Relaxed structures: LiNi2P2

One point defect at a time was put into LiNi2P2: P vacancy; Ni vacancy. The perfect cell has 25 atoms. Its lattice was held, and the atoms relaxed.

LiNi2P2 (I4/mmm), relaxed in r2SCAN+rVV10:
{"group": "I4/mmm", "cell": {"a": 3.726, "c": 9.118}, "sites": [["Li", "2a", 0, 0, 0], ["Ni", "4d", 0, 0.5, 0.25], ["P", "4e", 0, 0, 0.3818]]}

A neutral P vacancy in LiNi2P2 (I4/mmm), 25-atom cell, relaxed in r2SCAN:
{"group": "I4", "cell": {"a": 8.361, "c": 9.125}, "sites": [["Li", "2a", 0, 0, 0.4092], ["Li", "8c", 0.0959, 0.7116, 0.9017], ["Ni", "4b", 0, 0.5, 0.1527], ["Ni", "8c", 0.0984, 0.198, 0.15], ["Ni", "8c", 0.1036, 0.2084, 0.644], ["P", "2a", 0, 0, 0.0037], ["P", "8c", 0.1, 0.7021, 0.5213], ["P", "8c", 0.1012, 0.7009, 0.2831]]}

A neutral P vacancy in LiNi2P2 (I4/mmm), 25-atom cell, relaxed in PBEsol:
{"group": "I4", "cell": {"a": 8.339, "c": 9.087}, "sites": [["Li", "2a", 0, 0, 0.4072], ["Li", "8c", 0.0965, 0.7094, 0.9021], ["Ni", "4b", 0, 0.5, 0.1522], ["Ni", "8c", 0.098, 0.1975, 0.1487], ["Ni", "8c", 0.102, 0.205, 0.647], ["P", "2a", 0, 0, 0], ["P", "8c", 0.0999, 0.7024, 0.5217], ["P", "8c", 0.1014, 0.7012, 0.2823]]}

A neutral P vacancy in LiNi2P2 (I4/mmm), 25-atom cell, relaxed in r2SCAN+rVV10:
{"group": "I4", "cell": {"a": 8.331, "c": 9.118}, "sites": [["Li", "2a", 0, 0, 0.4081], ["Li", "8c", 0.0962, 0.7104, 0.9018], ["Ni", "4b", 0, 0.5, 0.1526], ["Ni", "8c", 0.0982, 0.1977, 0.1492], ["Ni", "8c", 0.1028, 0.2065, 0.6456], ["P", "2a", 0, 0, 0.0008], ["P", "8c", 0.0998, 0.7023, 0.5211], ["P", "8c", 0.1014, 0.7011, 0.2833]]}

A neutral Ni vacancy in LiNi2P2 (I4/mmm), 25-atom cell, relaxed in r2SCAN:
{"group": "I-4", "cell": {"a": 8.361, "c": 9.125}, "sites": [["Li", "2a", 0, 0, 0], ["Li", "8g", 0.1006, 0.6946, 0.5059], ["Ni", "2c", 0, 0.5, 0.25], ["Ni", "8g", 0.1006, 0.2006, 0.2507], ["Ni", "8g", 0.1013, 0.1996, 0.7481], ["P", "4e", 0, 0, 0.3813], ["P", "8g", 0.0971, 0.6972, 0.8795], ["P", "8g", 0.0998, 0.7014, 0.1163]]}

A neutral Ni vacancy in LiNi2P2 (I4/mmm), 25-atom cell, relaxed in PBEsol:
{"group": "I-4", "cell": {"a": 8.339, "c": 9.087}, "sites": [["Li", "2a", 0, 0, 0], ["Li", "8g", 0.1018, 0.6972, 0.5035], ["Ni", "2c", 0, 0.5, 0.25], ["Ni", "8g", 0.1014, 0.2005, 0.2504], ["Ni", "8g", 0.102, 0.1986, 0.7487], ["P", "4e", 0, 0, 0.3808], ["P", "8g", 0.0952, 0.6936, 0.8771], ["P", "8g", 0.0991, 0.7006, 0.1157]]}

A neutral Ni vacancy in LiNi2P2 (I4/mmm), 25-atom cell, relaxed in r2SCAN+rVV10:
{"group": "I-4", "cell": {"a": 8.331, "c": 9.118}, "sites": [["Li", "2a", 0, 0, 0], ["Li", "8g", 0.1008, 0.6953, 0.5054], ["Ni", "2c", 0, 0.5, 0.25], ["Ni", "8g", 0.101, 0.2006, 0.2506], ["Ni", "8g", 0.1015, 0.1994, 0.7482], ["P", "4e", 0, 0, 0.3815], ["P", "8g", 0.0964, 0.696, 0.8793], ["P", "8g", 0.0996, 0.7013, 0.1158]]}
